HfReS3Se (P3m1)

This crystal was built from MoReS3Se (P3m1; itself made from MoS2 by substitution) by replacing Mo by Hf.

How was it computed?
The geometry is from PBE+D3(BJ) (VASP, 450 eV cutoff) under symmetry constraints.

Computing times, on virtual CPUs of a shared server
Method | k-points | One run
PBE+D3(BJ) (VASP) | 13×13×3 | 3.6 min on 1 CPU
r2SCAN+rVV10 (VASP) | 13×13×3 | 17 min on 1 CPU
One run is the wall time to compute the 6-atom cell from scratch, at fixed geometry with those k-points, plus any analysis of its bands, orbitals and charges, which differs between methods.

A machine-learned potential finds that this structure, once disturbed, distorts and gains at least 6 meV per atom. The density of states is a broadened average over interpolated bands, and can be 20% or more from the value at the Fermi level itself. The formation energy's elemental references include the S8 molecule.

Where are the atoms?
Trigonal, P3m1 (No. 156), with a = 3.397 Å, c = 11.969 Å
S 1c (2/3, 1/3, 0.6343), 1c (2/3, 1/3, 0.8710), 1b (1/3, 2/3, 0.1110)
Se 1b (1/3, 2/3, 0.3896)
Hf 1c (2/3, 1/3, 0.2412)
Re 1b (1/3, 2/3, 0.7528)

What does the calculation predict?
Property | PBE+D3(BJ)
Formation energy (eV/atom) | −0.803
Volume per atom (Å³) | 19.94
Density of states at E_F (states/eV per atom) | 0.47

It has no band gap in PBE+D3(BJ), and the states at the Fermi level are mainly Re d and Hf d.